Relaxed structures from a DFT study of interstitial W in SnO2 (P42/mnm)

They can include metastable forms and reference structures, such as a clean host or a free molecule. Learned potentials proposed many of the starting structures, and made any amorphous part.

A periodic cell (O48Sn24W, charge +3, net moment 1 μB), relaxed in DD-RSH-CAM:
73
Lattice="9.5187 0 0 0 9.5187 0 0 0 9.6027" pbc="T T T"
Sn 9.357 0.029 0.002
O 3.3 3.335 0
Sn 9.453 4.746 0.001
Sn 4.792 4.763 0.001
O 1.354 6.156 0.003
O 6.171 6.309 0
O 3.253 7.715 0.008
O 1.192 8.744 1.406
O 3.538 0.897 1.603
O 8.609 0.915 1.628
Sn 7.17 2.439 1.636
O 0.884 3.923 1.628
O 5.72 3.871 1.595
O 3.82 5.588 1.626
O 8.571 5.644 1.61
Sn 2.348 2.598 1.675
Sn 2.308 6.918 1.655
Sn 7.174 7.059 1.662
O 5.829 8.583 1.782
O 3.299 8.01 3.15
Sn 0.05 0.046 3.213
O 6.134 1.479 3.157
O 1.404 1.559 3.204
O 3.34 3.32 3.249
O 8.056 3.266 3.236
Sn 4.808 4.769 3.23
Sn 9.458 4.753 3.248
O 6.242 6.231 3.244
O 8.204 8.023 3.178
Sn 4.713 9.502 3.22
O 1.378 6.237 3.261
O 3.78 0.88 4.801
O 8.55 0.882 4.794
Sn 7.082 2.322 4.799
Sn 2.36 2.398 4.801
O 5.701 3.829 4.801
O 0.92 3.87 4.802
O 3.849 5.694 4.802
O 8.546 5.677 4.801
Sn 2.413 7.16 4.805
Sn 7.186 7.206 4.8
O 5.695 8.63 4.799
O 1.005 8.676 4.802
O 1.377 6.241 6.349
Sn 0.04 0.056 6.375
O 6.138 1.478 6.443
O 1.403 1.559 6.399
O 3.34 3.322 6.351
O 8.059 3.263 6.365
Sn 4.809 4.77 6.373
Sn 9.458 4.755 6.355
O 6.244 6.231 6.358
O 8.208 8.024 6.424
Sn 4.716 9.501 6.379
O 3.301 8.012 6.46
O 5.833 8.586 7.817
Sn 2.346 2.606 7.926
Sn 7.175 7.06 7.94
O 3.54 0.91 7.993
O 8.614 0.911 7.973
Sn 7.17 2.439 7.965
O 0.883 3.927 7.975
O 5.72 3.871 8.008
O 3.822 5.589 7.979
O 8.571 5.645 7.994
Sn 2.312 6.917 7.956
O 1.22 8.75 8.226
W 2.858 0.058 9.592
O 1.488 1.549 9.601
O 6.388 1.495 9.601
O 8.099 3.279 9.601
O 7.933 8.116 9.602
Sn 5.441 9.307 9.601

A periodic cell (O48Sn24W, charge +2), relaxed in DD-RSH-CAM:
73
Lattice="9.5187 0 0 0 9.5187 0 0 0 9.6027" pbc="T T T"
Sn 9.341 0.039 0.008
O 6.382 1.495 -0.001
O 3.298 3.334 0.008
Sn 4.791 4.759 0.014
Sn 9.455 4.753 0.009
O 1.363 6.157 0.011
Sn 5.415 9.312 0.003
O 3.284 7.726 0.069
O 1.157 8.748 1.413
O 3.542 0.848 1.575
O 8.595 0.925 1.637
Sn 7.17 2.439 1.637
O 0.895 3.9 1.621
O 5.721 3.864 1.599
O 3.818 5.579 1.64
O 8.58 5.643 1.615
Sn 2.356 2.553 1.664
Sn 2.314 6.933 1.677
Sn 7.172 7.053 1.658
O 5.826 8.569 1.765
Sn 0.055 0.031 3.2
O 6.14 1.486 3.158
O 1.409 1.55 3.204
O 3.343 3.298 3.239
O 8.061 3.277 3.237
Sn 9.474 4.74 3.246
Sn 4.8 4.761 3.233
O 6.243 6.218 3.241
O 3.292 8.008 3.176
O 8.2 8.018 3.172
Sn 4.699 9.515 3.202
O 1.378 6.225 3.273
O 3.784 0.884 4.814
O 8.551 0.888 4.776
Sn 7.083 2.329 4.795
Sn 2.364 2.394 4.802
O 5.7 3.828 4.802
O 0.926 3.871 4.812
O 3.845 5.687 4.808
O 8.553 5.682 4.796
Sn 2.411 7.156 4.822
Sn 7.187 7.201 4.79
O 5.703 8.626 4.776
O 1 8.671 4.806
O 3.335 3.344 6.347
Sn 0.024 0.072 6.358
O 6.146 1.472 6.439
O 1.394 1.568 6.399
O 8.057 3.273 6.364
Sn 4.813 4.772 6.375
Sn 9.451 4.776 6.355
O 1.385 6.25 6.378
O 6.246 6.231 6.356
O 8.207 8.027 6.419
Sn 4.742 9.482 6.355
O 3.318 8.007 6.467
O 5.835 8.586 7.817
Sn 2.33 2.649 7.921
Sn 7.173 7.066 7.942
O 8.606 0.91 7.964
O 3.511 0.954 7.985
Sn 7.167 2.44 7.966
O 0.867 3.948 7.973
O 5.711 3.865 8.009
O 3.832 5.594 7.992
O 8.565 5.653 8.001
Sn 2.342 6.931 7.986
O 1.276 8.745 8.255
W 2.832 0.067 9.479
O 1.458 1.55 9.588
O 8.098 3.287 9.601
O 6.178 6.288 9.601
O 7.947 8.101 9.599

A periodic cell (O48Sn24W, charge +5, net moment 1 μB), relaxed in HSE06:
73
Lattice="9.5187 0 0 0 9.5187 0 0 0 9.6027" pbc="T T T"
O 3.298 3.277 0.018
Sn 0.064 4.74 0.029
Sn 4.798 4.672 0.012
O 6.293 6.1 0.014
O 3.301 8.078 0.012
Sn 0.011 9.447 0.037
Sn 4.779 9.506 0.005
O 1.487 1.357 0.105
O 8.096 3.321 0.104
O 1.516 6.186 0.121
O 8.092 7.973 0.128
O 3.909 0.909 1.639
O 8.607 0.946 1.593
Sn 7.046 2.281 1.563
Sn 2.511 2.353 1.616
O 5.735 3.784 1.649
O 3.991 5.637 1.64
Sn 2.639 7.09 1.596
Sn 6.936 7.104 1.594
O 5.618 8.575 1.643
O 0.932 3.763 1.693
O 8.802 5.69 1.884
O 0.829 8.445 1.86
Sn 4.767 0.019 3.251
Sn 9.509 0.403 3.251
O 6.293 1.408 3.251
O 1.562 1.53 3.251
O 8.156 3.161 3.251
O 3.348 3.283 3.251
W 9.513 4.31 3.251
Sn 4.822 4.663 3.251
O 1.67 6.017 3.251
O 6.278 6.138 3.251
Sn 0.046 7.117 3.252
O 3.339 8.035 3.251
O 7.902 8.143 3.252
O 8.801 5.689 4.618
O 0.828 8.446 4.644
O 0.933 3.765 4.809
O 3.909 0.909 4.863
O 8.606 0.947 4.909
Sn 7.046 2.281 4.94
Sn 2.511 2.353 4.886
O 5.734 3.784 4.854
O 3.992 5.637 4.862
Sn 2.64 7.091 4.906
Sn 6.936 7.103 4.909
O 5.618 8.575 4.86
O 1.487 1.357 6.397
O 8.097 3.321 6.398
O 1.515 6.187 6.381
O 8.091 7.974 6.375
O 6.257 1.398 6.528
O 3.297 3.278 6.484
Sn 0.065 4.74 6.473
Sn 4.798 4.673 6.491
O 6.293 6.1 6.489
O 3.301 8.078 6.491
Sn 0.011 9.447 6.465
Sn 4.779 9.506 6.497
O 3.838 0.891 8.053
O 8.64 0.876 8.052
Sn 2.356 2.287 8.052
Sn 7.245 2.389 8.053
O 0.941 3.778 8.053
O 5.735 3.771 8.053
O 3.873 5.647 8.052
O 8.691 5.689 8.053
Sn 2.394 7.071 8.053
Sn 7.198 7.11 8.053
O 0.898 8.493 8.053
O 5.716 8.529 8.053
O 6.257 1.397 9.577

A periodic cell (O48Sn24W, charge +4), relaxed in HSE06:
73
Lattice="9.5187 0 0 0 9.5187 0 0 0 9.6027" pbc="T T T"
O 1.557 1.416 0.021
O 8.018 8.22 0.032
O 8.009 3.299 0.06
O 1.481 6.113 0.053
O 8.568 5.807 1.404
Sn 2.624 2.347 1.522
Sn 6.912 2.289 1.531
Sn 7.047 7.168 1.531
O 3.952 0.903 1.584
O 0.845 3.524 1.634
O 5.588 3.793 1.585
O 3.898 5.729 1.606
Sn 2.451 7.164 1.564
O 0.915 8.602 1.576
O 5.65 8.571 1.598
O 8.757 1.231 1.821
O 6.207 1.354 3.201
O 1.511 1.511 3.203
W 0.045 2.9 3.196
O 3.293 3.319 3.2
O 7.774 3.326 3.203
Sn 4.769 4.791 3.201
Sn 9.281 5.536 3.202
O 6.335 6.146 3.201
O 1.537 6.325 3.2
O 8.176 7.859 3.201
O 3.265 8.119 3.2
Sn 0.033 9.354 3.202
Sn 4.758 9.449 3.201
O 8.755 1.224 4.585
O 3.95 0.904 4.818
O 0.844 3.524 4.764
O 5.587 3.792 4.817
O 3.898 5.729 4.795
Sn 2.451 7.164 4.837
O 0.916 8.602 4.826
O 5.649 8.571 4.804
Sn 2.621 2.348 4.881
Sn 6.913 2.289 4.872
Sn 7.046 7.169 4.87
O 8.569 5.81 4.999
O 8.01 3.298 6.342
O 1.482 6.112 6.348
Sn 0.055 0.041 6.421
O 1.555 1.418 6.383
O 3.289 3.374 6.444
Sn 9.483 4.728 6.442
Sn 4.775 4.807 6.432
O 3.253 8.066 6.439
O 8.016 8.222 6.37
O 6.251 1.347 6.47
O 6.237 6.234 6.451
Sn 4.746 9.453 6.452
O 3.864 0.937 8.002
O 8.7 1.02 8.003
Sn 2.392 2.369 8.003
Sn 7.163 2.403 8.003
O 0.855 3.764 8.002
O 5.686 3.826 8.002
O 3.834 5.703 8.002
O 8.625 5.724 8
Sn 2.321 7.069 8.002
Sn 7.202 7.207 8.002
O 0.88 8.537 8.001
O 5.657 8.532 8.002
O 6.252 1.347 9.536
Sn 0.057 0.038 9.58
O 3.291 3.373 9.561
Sn 9.481 4.731 9.558
Sn 4.776 4.808 9.572
O 6.238 6.233 9.553
O 3.253 8.066 9.565
Sn 4.747 9.452 9.553

A periodic cell (O48Sn24W, charge +5, net moment 1 μB), relaxed in DD-RSH-CAM:
73
Lattice="9.5187 0 0 0 9.5187 0 0 0 9.6027" pbc="T T T"
O 3.305 3.265 0.023
Sn 0.071 4.736 0.029
Sn 4.797 4.673 0.013
O 6.284 6.111 0.02
O 3.309 8.067 0.018
Sn 0.004 9.454 0.034
Sn 4.776 9.506 0.005
O 1.486 1.362 0.102
O 8.096 3.315 0.099
O 1.52 6.188 0.114
O 8.085 7.973 0.123
O 3.899 0.902 1.642
O 8.605 0.937 1.602
Sn 7.05 2.283 1.561
Sn 2.508 2.353 1.618
O 5.735 3.782 1.648
O 3.99 5.628 1.64
Sn 2.644 7.082 1.596
Sn 6.929 7.115 1.594
O 5.619 8.585 1.643
O 0.939 3.772 1.69
O 8.824 5.693 1.895
O 0.82 8.441 1.864
Sn 4.766 0.021 3.251
Sn 9.514 0.389 3.251
O 6.289 1.42 3.251
O 1.532 1.557 3.251
O 8.17 3.154 3.251
O 3.354 3.275 3.251
W 9.516 4.3 3.251
Sn 4.824 4.66 3.251
O 1.672 6.049 3.251
O 6.268 6.151 3.251
Sn 0.054 7.119 3.252
O 3.348 8.024 3.251
O 7.911 8.11 3.252
O 8.823 5.693 4.608
O 0.819 8.442 4.64
O 0.941 3.774 4.812
O 3.899 0.902 4.861
O 8.604 0.938 4.9
Sn 7.049 2.283 4.941
Sn 2.508 2.353 4.884
O 5.735 3.782 4.855
O 3.99 5.629 4.862
Sn 2.644 7.082 4.906
Sn 6.929 7.115 4.909
O 5.619 8.585 4.86
O 1.486 1.362 6.4
O 8.097 3.314 6.404
O 1.519 6.189 6.389
O 8.084 7.974 6.38
O 6.249 1.407 6.521
O 3.304 3.266 6.479
Sn 0.071 4.736 6.474
Sn 4.797 4.674 6.49
O 6.284 6.112 6.483
O 3.31 8.067 6.485
Sn 0.004 9.454 6.468
Sn 4.776 9.506 6.497
O 3.838 0.885 8.053
O 8.632 0.874 8.052
Sn 2.362 2.291 8.052
Sn 7.235 2.383 8.053
O 0.947 3.783 8.053
O 5.734 3.777 8.053
O 3.872 5.64 8.053
O 8.69 5.68 8.053
Sn 2.401 7.076 8.052
Sn 7.19 7.104 8.053
O 0.9 8.502 8.053
O 5.716 8.538 8.053
O 6.25 1.406 9.585

A periodic cell (O48Sn24W, charge +4), relaxed in r2SCAN:
73
Lattice="9.5187 0 0 0 9.5187 0 0 0 9.6027" pbc="T T T"
W 2.908 0.039 0.006
Sn 9.354 0.049 -0.001
O 6.314 1.535 0
O 3.321 3.297 0
O 8.107 3.277 0
Sn 4.794 4.769 0
Sn 9.452 4.755 -0.001
O 1.361 6.201 0
O 6.156 6.324 0
O 7.838 8.2 0
O 1.228 8.755 1.384
O 3.539 0.853 1.571
O 8.6 0.926 1.629
Sn 7.163 2.448 1.637
O 0.893 3.941 1.617
O 5.724 3.886 1.595
O 3.801 5.593 1.616
O 8.588 5.671 1.599
Sn 2.349 2.625 1.679
Sn 2.291 6.909 1.671
Sn 7.166 7.049 1.672
O 5.782 8.545 1.8
O 6.114 1.472 3.147
O 3.29 8.021 3.136
Sn 0.047 0.051 3.221
O 1.421 1.549 3.175
O 3.373 3.298 3.245
O 8.063 3.264 3.239
Sn 4.809 4.772 3.232
Sn 9.451 4.75 3.25
O 8.218 8.026 3.167
Sn 4.722 9.488 3.242
O 1.351 6.242 3.273
O 6.238 6.226 3.254
O 3.756 0.867 4.801
O 8.541 0.881 4.803
Sn 7.076 2.319 4.802
Sn 2.364 2.398 4.801
O 5.699 3.818 4.801
O 0.931 3.856 4.801
O 3.832 5.694 4.801
O 8.535 5.671 4.801
Sn 2.409 7.16 4.801
Sn 7.2 7.205 4.802
O 5.715 8.621 4.803
O 1.027 8.69 4.801
O 1.351 6.241 6.329
O 6.239 6.224 6.35
Sn 0.049 0.049 6.384
O 1.423 1.546 6.425
O 3.374 3.296 6.357
O 8.062 3.264 6.363
Sn 9.452 4.75 6.352
Sn 4.809 4.771 6.371
O 8.22 8.024 6.436
Sn 4.719 9.49 6.363
O 6.113 1.473 6.457
O 3.288 8.021 6.467
O 5.785 8.546 7.801
Sn 2.35 2.622 7.923
Sn 2.291 6.91 7.931
Sn 7.167 7.048 7.931
O 3.539 0.852 8.036
O 8.6 0.927 7.973
Sn 7.164 2.448 7.966
O 0.894 3.939 7.985
O 5.725 3.886 8.008
O 3.8 5.592 7.986
O 8.588 5.67 8.003
O 1.221 8.753 8.216
O 1.505 1.513 9.601
O 3.351 7.764 9.6
Sn 5.535 9.272 9.601

A periodic cell (O48Sn24W, charge +5, net moment 1 μB), relaxed in DD-RSH-CAM:
73
Lattice="9.5187 0 0 0 9.5187 0 0 0 9.6027" pbc="T T T"
O 8.441 0.816 1.334
O 5.694 8.823 1.308
O 3.768 0.933 1.508
Sn 2.349 2.507 1.583
Sn 7.08 2.641 1.602
O 0.904 3.903 1.559
O 5.629 3.991 1.561
O 8.582 5.615 1.558
O 3.781 5.734 1.552
Sn 7.117 6.932 1.605
Sn 2.283 7.053 1.641
O 0.942 8.608 1.6
O 1.36 1.487 3.1
O 6.184 1.524 3.086
O 3.318 8.097 3.103
O 7.977 8.081 3.078
Sn 9.453 0.004 3.167
Sn 4.737 0.073 3.173
O 3.267 3.303 3.177
O 8.066 3.308 3.183
Sn 4.672 4.798 3.188
Sn 9.507 4.776 3.195
O 1.403 6.253 3.22
O 6.113 6.285 3.18
O 3.782 0.947 4.751
O 8.503 0.898 4.751
Sn 2.29 2.362 4.751
Sn 7.076 2.397 4.751
O 0.887 3.84 4.751
O 5.641 3.874 4.751
O 3.776 5.733 4.751
O 8.536 5.714 4.751
Sn 2.385 7.234 4.751
Sn 7.106 7.194 4.751
O 0.877 8.635 4.751
O 5.681 8.692 4.751
Sn 9.453 0.004 6.336
Sn 4.737 0.074 6.329
O 3.268 3.302 6.325
O 8.066 3.309 6.319
Sn 4.672 4.798 6.314
Sn 9.507 4.776 6.307
O 1.404 6.253 6.282
O 6.113 6.285 6.322
O 1.36 1.487 6.403
O 6.186 1.524 6.416
O 3.318 8.097 6.399
O 7.978 8.08 6.423
Sn 2.349 2.507 7.92
Sn 7.08 2.641 7.9
O 0.905 3.903 7.943
O 5.629 3.992 7.941
O 8.582 5.616 7.944
O 3.781 5.733 7.95
Sn 7.117 6.932 7.896
Sn 2.284 7.052 7.861
O 0.943 8.608 7.902
O 3.769 0.934 7.994
O 8.442 0.815 8.166
O 5.694 8.822 8.194
Sn 7.117 0.051 9.552
O 1.544 1.546 9.552
O 6.041 1.669 9.552
O 8.025 3.346 9.552
O 3.275 3.35 9.552
Sn 0.021 4.766 9.552
Sn 4.659 4.822 9.552
O 1.419 6.293 9.552
O 6.149 6.268 9.552
O 8.117 7.909 9.552
O 3.157 8.168 9.552
Sn 0.394 9.516 9.552
W 4.305 9.508 9.552

A periodic cell (O48Sn24W, charge +5, atomic moments summing to 0.9 μB), relaxed in r2SCAN:
73
Lattice="9.5187 0 0 0 9.5187 0 0 0 9.6027" pbc="T T T"
O 8.443 0.851 1.336
O 5.659 8.797 1.282
O 0.887 3.883 1.535
O 3.767 5.713 1.544
O 3.782 0.936 1.591
Sn 2.344 2.518 1.592
Sn 7.104 2.642 1.608
O 5.652 4 1.567
O 8.547 5.615 1.57
Sn 7.082 6.955 1.604
Sn 2.308 7.082 1.616
O 0.922 8.598 1.634
O 1.354 1.49 3.093
O 6.198 1.506 3.077
O 3.345 8.084 3.106
O 7.956 8.106 3.068
Sn 4.781 0.028 3.179
Sn 9.435 0.02 3.162
O 3.292 3.289 3.181
O 8.102 3.297 3.197
Sn 0.004 4.781 3.192
Sn 4.667 4.804 3.189
O 1.401 6.261 3.202
O 6.075 6.308 3.192
O 5.658 3.878 4.75
O 3.798 0.921 4.751
O 8.484 0.9 4.752
Sn 2.309 2.337 4.75
Sn 7.073 2.398 4.752
O 0.923 3.842 4.75
O 3.744 5.719 4.751
O 8.537 5.713 4.75
Sn 2.373 7.239 4.751
Sn 7.128 7.183 4.751
O 0.871 8.641 4.751
O 5.733 8.682 4.752
Sn 4.781 0.029 6.325
Sn 9.436 0.02 6.341
O 3.293 3.287 6.319
O 8.103 3.297 6.305
Sn 0.004 4.781 6.309
Sn 4.668 4.803 6.312
O 1.402 6.26 6.299
O 6.076 6.308 6.309
O 1.354 1.49 6.408
O 6.199 1.506 6.426
O 3.344 8.086 6.395
O 7.957 8.105 6.434
O 3.783 0.937 7.912
Sn 2.344 2.517 7.909
Sn 7.105 2.642 7.895
O 5.653 4 7.934
O 8.546 5.615 7.931
Sn 7.081 6.956 7.898
Sn 2.309 7.082 7.885
O 0.923 8.597 7.869
O 0.887 3.882 7.965
O 3.767 5.712 7.956
O 8.445 0.85 8.169
O 5.661 8.798 8.222
Sn 7.071 0.062 9.554
W 4.21 0.156 9.554
O 1.754 1.36 9.552
O 5.968 1.702 9.553
O 3.294 3.322 9.551
O 8.043 3.342 9.553
Sn 4.671 4.811 9.552
Sn 9.512 4.804 9.552
O 1.382 6.307 9.552
O 6.133 6.272 9.552
O 8.15 7.926 9.552
O 3.082 8.2 9.552
Sn 0.381 9.461 9.553
